Relaxed structures: Mg6RhBi2

Films of Mg6RhBi2 with (10-10) faces were cut to different thicknesses. Each has the bulk's composition, and bare surfaces. Indices refer to the conventional cell of the ordered crystal (P-62m). The in-plane lattice was held at the bulk's, and all atoms relaxed.

Mg6RhBi2 (P-62m), relaxed in PBEsol:
{"group": "P-62m", "cell": {"a": 8.109, "c": 3.544}, "sites": [["Bi", "2d", "1/3", "2/3", 0.5], ["Mg", "3f", 0, 0.6569, 0], ["Mg", "3g", 0, 0.2388, 0.5], ["Rh", "1a", 0, 0, 0]]}

The (10-10) surface of Mg6RhBi2 (P-62m), 7.0 Å film, relaxed in r2SCAN:
9
Lattice="8.1268 0 0 0 3.5812 0 0 0 17.8186" pbc="T T F"
Bi 8.115 1.791 6.396
Mg 5.671 0 6.701
Mg 2.989 1.791 7.359
Mg 0.888 0 8.909
Rh 4.099 0 8.909
Mg 6.159 1.791 8.909
Mg 2.989 1.791 10.459
Mg 5.671 0 11.117
Bi 8.115 1.791 11.423

The (10-10) surface of Mg6RhBi2 (P-62m), 7.0 Å film, relaxed in PBEsol:
9
Lattice="8.1088 0 0 0 3.5441 0 0 0 17.8186" pbc="T T F"
Bi 8.102 1.772 6.403
Mg 5.63 0 6.681
Mg 2.979 1.772 7.333
Mg 0.906 0 8.909
Rh 4.096 0 8.909
Mg 6.173 1.772 8.909
Mg 2.979 1.772 10.486
Mg 5.63 0 11.137
Bi 8.102 1.772 11.415

The (10-10) surface of Mg6RhBi2 (P-62m), 14.0 Å film, relaxed in r2SCAN:
18
Lattice="8.1268 0 0 0 3.5812 0 0 0 24.841" pbc="T T F"
Bi 0.023 1.791 6.492
Mg 5.713 0 6.716
Mg 3.088 1.791 7.238
Mg 1.14 0 8.79
Rh 4.07 0 8.856
Mg 6.051 1.791 8.978
Mg 3.024 1.791 10.464
Mg 5.375 0 11.3
Bi 8.086 1.791 11.336
Mg 1.312 0 13.541
Bi 4.022 1.791 13.505
Mg 7.088 1.791 14.377
Mg 1.988 1.791 15.863
Rh 0.007 0 15.985
Mg 5.203 0 16.051
Mg 7.152 1.791 17.603
Mg 1.65 0 18.125
Bi 4.086 1.791 18.349

The (10-10) surface of Mg6RhBi2 (P-62m), 14.0 Å film, relaxed in PBEsol:
18
Lattice="8.1088 0 0 0 3.5441 0 0 0 24.841" pbc="T T F"
Bi 0.023 1.772 6.5
Mg 5.67 0 6.705
Mg 3.064 1.772 7.238
Mg 1.13 0 8.816
Rh 4.064 0 8.87
Mg 6.067 1.772 8.972
Mg 3.013 1.772 10.498
Mg 5.385 0 11.301
Bi 8.075 1.772 11.339
Mg 1.33 0 13.54
Bi 4.02 1.772 13.502
Mg 7.067 1.772 14.343
Mg 2.013 1.772 15.869
Rh 0.009 0 15.971
Mg 5.184 0 16.025
Mg 7.119 1.772 17.603
Mg 1.616 0 18.136
Bi 4.077 1.772 18.341

The (10-10) surface of Mg6RhBi2 (P-62m), 21.1 Å film, relaxed in r2SCAN:
27
Lattice="8.1268 0 0 0 3.5812 0 0 0 31.8634" pbc="T T F"
Bi 0.049 1.791 6.456
Mg 5.748 0 6.715
Mg 3.115 1.791 7.243
Mg 1.146 0 8.768
Rh 4.098 0 8.86
Mg 6.077 1.791 8.975
Mg 3.041 1.791 10.452
Mg 5.402 0 11.308
Bi 8.122 1.791 11.281
Mg 1.335 0 13.532
Bi 4.008 1.791 13.552
Mg 7.123 1.791 14.267
Mg 5.311 0 15.932
Rh 8.076 0 15.932
Mg 1.861 1.791 15.932
Mg 7.123 1.791 17.596
Mg 1.335 0 18.331
Bi 4.008 1.791 18.311
Mg 5.402 0 20.556
Bi 8.122 1.791 20.583
Mg 3.041 1.791 21.411
Mg 6.077 1.791 22.888
Rh 4.098 0 23.003
Mg 1.146 0 23.095
Mg 3.115 1.791 24.62
Mg 5.748 0 25.148
Bi 0.049 1.791 25.408

The (10-10) surface of Mg6RhBi2 (P-62m), 21.1 Å film, relaxed in PBEsol:
27
Lattice="8.1088 0 0 0 3.5441 0 0 0 31.8634" pbc="T T F"
Bi 0.046 1.772 6.474
Mg 5.696 0 6.703
Mg 3.091 1.772 7.246
Mg 1.138 0 8.799
Rh 4.089 0 8.882
Mg 6.092 1.772 8.972
Mg 3.027 1.772 10.499
Mg 5.408 0 11.318
Bi 8.107 1.772 11.291
Mg 1.344 0 13.531
Bi 4.003 1.772 13.555
Mg 7.096 1.772 14.248
Mg 5.288 0 15.932
Rh 8.064 0 15.932
Mg 1.894 1.772 15.932
Mg 7.096 1.772 17.615
Mg 1.344 0 18.332
Bi 4.003 1.772 18.308
Mg 5.408 0 20.545
Bi 8.107 1.772 20.573
Mg 3.027 1.772 21.364
Mg 6.092 1.772 22.891
Rh 4.089 0 22.981
Mg 1.138 0 23.065
Mg 3.091 1.772 24.618
Mg 5.696 0 25.16
Bi 0.046 1.772 25.389
